Hexagonal Hf3VN4 from first principles

This crystal was modelled from Hf3NbN4 (P-6m2; itself made from HfN by substitution) by replacing Nb by V.

We optimised the atoms and lattice with plane-wave r2SCAN in our DFT code, keeping the symmetry. For comparison we relaxed it with the hybrid HSE06 (our DFT code).

Computing times, on virtual CPUs of a shared AMD EPYC server
Method | k-points | One run
r2SCAN (our DFT code) | 14×14×4 | 85 s on 1 CPU
r2SCAN+SOC (our DFT code) | 14×14×4 | 2.5 min on 1 CPU
r2SCAN-L (VASP) | 14×14×4 | not given
HSE06 (our DFT code) | 11×11×3 | 49 s on 4 CPUs
HSE12s (our DFT code) | 11×11×3 | 51 s on 4 CPUs
PBEsol+DMFT (w2dynamics) | 20×20×6 | not given
One run is the wall time to compute the 8-atom cell from scratch, at fixed geometry with those k-points, plus any analysis of its bands, orbitals and charges, which differs between methods. DMFT's k-points and times are for primitive cells, which can have fewer atoms, and one run covers its bands and all the iterations of its loop.

The resistivity is only the part that phonons cause in a perfect, ordered crystal, by the Boltzmann equation with harmonic phonons and no thermal expansion. In tests, half of 74 compounds measured 1.1 to 2 times r2SCAN's value, or 1.2 to 2.1 times PBEsol's, in part from their defects. A quarter measured more, carbides often several times as much, and a few about a third less than was computed. Spin-orbit coupling is left out, and can matter with Hf: in tests with Ta, W, Re, Ir and Pt, leaving it out put the resistivity 4 to 36% low. With a mean free path under about 3 nm a real metal's resistivity begins to saturate. That is left out, and may be why PBEsol puts titanium's and vanadium's about 25% high. Vanadium's is 60% high in r2SCAN, which makes its coupling too strong. The mean over directions is the inverse of the mean conductivity, and is near a polycrystal's value. HSE06 tends to make a metal's bands too wide and its moments too large, so a GGA is often nearer to measurement.

The crystal is hexagonal (P-6m2). Its primitive cell in POSCAR format:
Hf3VN4
1.0
3.0588 0 0
-1.5294 2.649 0
0 0 10.7535
N V Hf
4 1 3
Direct
0.6667 0.3333 0.8854
0.6667 0.3333 0.1146
0.6667 0.3333 0.3729
0.6667 0.3333 0.6271
0 0 0
0.3333 0.6667 0.2444
0.3333 0.6667 0.7556
0 0 0.5

Formation energy (eV/atom): r2SCAN gives −1.579, HSE06 gives −1.459
Volume per atom (Å³): r2SCAN gives 10.89, HSE06 gives 10.82
Resistivity from phonons at 300 K (mean over directions), in μΩ cm: r2SCAN gives 95.4

It has no band gap in r2SCAN, and the states at the Fermi level are mainly Hf d and V d. It has none in HSE06 or HSE12s either. Local-orbital LDA in the program SIESTA disagrees on the formation energy, giving −2.131 eV/atom. PBEsol in our DFT code disagrees on the resistivity from phonons at 300 K (mean over directions), giving 66.5 μΩ cm. Dynamical mean-field theory (PBEsol+DMFT in w2dynamics; U = 5.8 eV and J = 0.64 eV on V d; a static U of 6 eV on N p) describes the paramagnet at 600 K. Such results depend on U and J, and some true Mott insulators stay metals. The paramagnet is a Fermi liquid. It has a mass enhancement of 1.4 and no large unscreened d moment.

At 0 K, r2SCAN finds no imaginary vibration in a supercell of 400 atoms.